Relaxed structures: Li3AsO4

One point defect at a time was put into Li3AsO4: O vacancy (site 1 of 3); O vacancy (site 3 of 3); Li interstitial. The perfect cell has 32 atoms. Its lattice was held, and the atoms relaxed.

A neutral O vacancy (site 1 of 3) in Li3AsO4 (Pmn21), 32-atom cell, relaxed in r2SCAN:
31
Lattice="0 5.3673 -4.9437 0 -5.3673 -4.9437 -6.251 0 4.9437" pbc="T T T"
O -1.716 -1.738 -6.876
O -0.016 0.961 -6.618
Li -3.281 0.795 -4.964
Li -1.502 3.717 -4.953
Li -1.501 -1.741 -4.894
As -0.168 1.026 -4.873
O -1.398 -3.658 -4.44
O -4.857 1.727 -4.362
O -3.108 -0.941 -4.171
Li -4.673 -3.603 -2.495
Li -1.542 -3.61 -2.471
As -3.113 -0.934 -2.476
As -3.106 4.433 -2.48
Li -4.703 1.761 -2.362
Li -6.223 -0.836 -2.346
Li -1.58 1.762 -2.134
O -3.105 -4.695 -1.939
O -4.491 -1.735 -1.919
O -1.723 -1.732 -1.915
O -3.103 0.675 -1.947
O -4.492 3.65 -1.914
As -6.231 -4.456 0.025
Li -4.732 -1.724 0.039
Li -3.211 0.868 0.045
Li -4.691 3.539 0.049
O -6.249 -0.661 0.522
O -4.868 1.704 0.537
O -6.224 4.68 0.58
O -3.089 -0.981 0.77
Li -6.217 -0.889 2.447
O -6.213 0.917 3.273

A neutral O vacancy (site 1 of 3) in Li3AsO4 (Pmn21), 32-atom cell, relaxed in PBEsol:
31
Lattice="0 5.3812 -4.9539 0 -5.3812 -4.9539 -6.2646 0 4.9539" pbc="T T T"
O -1.712 -1.746 -6.89
O -0.018 0.966 -6.636
Li -3.298 0.789 -4.977
Li -1.507 3.738 -4.964
Li -1.501 -1.743 -4.904
As -0.168 1.028 -4.881
O -1.408 -3.665 -4.45
O -4.863 1.736 -4.37
O -3.112 -0.944 -4.186
Li -4.683 -3.614 -2.501
Li -1.546 -3.622 -2.478
As -3.119 -0.937 -2.48
As -3.111 4.443 -2.484
Li -6.236 -0.832 -2.351
Li -4.715 1.764 -2.367
Li -1.586 1.766 -2.132
O -3.111 -4.702 -1.94
O -4.505 -1.743 -1.922
O -1.72 -1.74 -1.917
O -3.111 0.682 -1.948
O -4.505 3.656 -1.915
As -6.245 -4.467 0.025
Li -4.742 -1.727 0.039
Li -3.221 0.866 0.046
Li -4.7 3.548 0.051
O -6.261 -0.668 0.525
O -4.873 1.712 0.54
O -6.236 4.687 0.584
O -3.096 -0.984 0.766
Li -6.229 -0.888 2.45
O -6.227 0.919 3.272

A neutral O vacancy (site 3 of 3) in Li3AsO4 (Pmn21), 32-atom cell, relaxed in r2SCAN:
31
Lattice="0 5.3673 -4.9437 0 -5.3673 -4.9437 -6.251 0 4.9437" pbc="T T T"
Li -0.035 -0.905 -7.343
O -1.753 -1.719 -6.87
Li -1.572 -1.736 -4.951
Li -3.126 0.803 -4.969
As -0.003 -4.454 -4.933
Li -1.44 3.526 -4.883
O -1.374 -3.63 -4.366
O -4.851 1.689 -4.38
O -1.4 1.689 -4.38
O -0.016 4.68 -4.379
O -3.126 -0.97 -4.097
As -3.126 4.435 -2.692
Li -4.649 -3.621 -2.397
Li -1.602 -3.621 -2.397
As -3.126 -0.922 -2.409
Li -4.67 1.799 -2.421
Li -1.581 1.799 -2.421
O -3.126 -4.713 -1.955
O -3.126 0.682 -1.865
O -4.498 3.649 -1.926
O -4.507 -1.717 -1.83
O -1.744 -1.717 -1.83
O -6.239 0.941 -1.678
O -0.012 0.941 -1.678
As -6.248 0.914 0.011
Li -3.126 1.188 -0.011
Li -4.679 3.631 -0.007
Li -4.811 -1.842 0.061
O -6.235 -0.687 0.565
O -4.877 1.737 0.578
Li -6.216 -0.905 2.544

A neutral O vacancy (site 3 of 3) in Li3AsO4 (Pmn21), 32-atom cell, relaxed in PBEsol:
31
Lattice="0 5.3812 -4.9539 0 -5.3812 -4.9539 -6.2646 0 4.9539" pbc="T T T"
Li -0.037 -0.904 -7.358
O -1.752 -1.727 -6.884
Li -1.575 -1.738 -4.963
Li -3.132 0.802 -4.979
As -0.005 -4.465 -4.943
Li -1.439 3.534 -4.896
O -1.384 -3.636 -4.372
O -4.857 1.697 -4.388
O -1.407 1.697 -4.388
O -0.017 4.688 -4.384
O -3.132 -0.974 -4.111
As -3.132 4.447 -2.698
Li -4.658 -3.633 -2.4
Li -1.607 -3.633 -2.4
As -3.132 -0.925 -2.413
Li -4.68 1.802 -2.426
Li -1.584 1.802 -2.426
O -3.132 -4.72 -1.956
O -3.132 0.689 -1.868
O -4.513 3.655 -1.931
O -4.523 -1.725 -1.832
O -1.742 -1.725 -1.832
O -6.251 0.944 -1.687
O -0.013 0.944 -1.687
As -6.26 0.916 0.011
Li -3.132 1.189 -0.013
Li -4.69 3.643 -0.009
Li -4.825 -1.847 0.058
O -6.247 -0.694 0.57
O -4.881 1.745 0.582
Li -6.228 -0.904 2.55

A neutral Li interstitial in Li3AsO4 (Pmn21), 32-atom cell, relaxed in r2SCAN:
33
Lattice="0 5.3673 -4.9437 0 -5.3673 -4.9437 -6.251 0 4.9437" pbc="T T T"
O -1.55 -1.795 -6.966
O -2.959 0.61 -6.874
Li -1.494 -1.829 -4.954
Li -1.585 3.58 -5.032
Li -3.037 0.855 -4.909
O -1.379 -3.71 -4.461
O -4.787 1.658 -4.461
O -1.318 1.759 -4.282
O -3.077 -0.963 -4.236
Li -1.536 -3.59 -2.515
As -3.166 -0.988 -2.533
Li -4.631 1.777 -2.515
As -3 4.379 -2.533
Li -4.493 -3.765 -2.31
Li -6.209 -0.621 -2.299
Li -1.674 1.602 -2.31
O -4.617 -1.795 -2.022
O -1.752 -1.768 -1.974
O -4.414 3.6 -1.974
O -3.207 0.61 -1.93
O -6.209 1.091 -1.685
Li -4.581 3.58 -0.088
As -6.209 -4.527 -0.029
Li -4.673 -1.829 -0.01
As -6.209 0.91 0.015
Li -3.13 0.855 0.034
O -6.209 -0.739 0.467
O -6.209 4.568 0.552
O -3.09 -0.963 0.708
O -4.848 1.759 0.662
Li -6.209 2.869 1.696
Li -6.209 -0.965 2.447
O -6.209 0.869 3.189

A neutral Li interstitial in Li3AsO4 (Pmn21), 32-atom cell, relaxed in PBEsol:
33
Lattice="0 5.3812 -4.9539 0 -5.3812 -4.9539 -6.2646 0 4.9539" pbc="T T T"
O -1.544 -1.806 -6.981
O -2.96 0.615 -6.882
Li -1.497 -1.831 -4.967
Li -1.586 3.593 -5.04
Li -3.042 0.855 -4.918
O -1.385 -3.715 -4.471
O -4.795 1.666 -4.471
O -3.084 -0.966 -4.251
O -1.325 1.77 -4.286
Li -1.539 -3.601 -2.522
As -3.175 -0.993 -2.537
Li -4.641 1.78 -2.522
As -3.005 4.388 -2.537
Li -4.499 -3.781 -2.313
Li -6.222 -0.615 -2.303
Li -1.681 1.6 -2.313
O -4.636 -1.806 -2.027
O -1.751 -1.777 -1.976
O -4.429 3.604 -1.976
O -3.219 0.615 -1.928
O -6.222 1.101 -1.694
Li -4.594 3.593 -0.086
As -6.222 -4.538 -0.031
Li -4.683 -1.831 -0.013
As -6.222 0.915 0.015
Li -3.138 0.855 0.036
O -6.222 -0.744 0.466
O -6.222 4.578 0.556
O -3.096 -0.966 0.703
O -4.855 1.77 0.668
Li -6.222 2.87 1.708
Li -6.222 -0.965 2.448
O -6.222 0.871 3.187
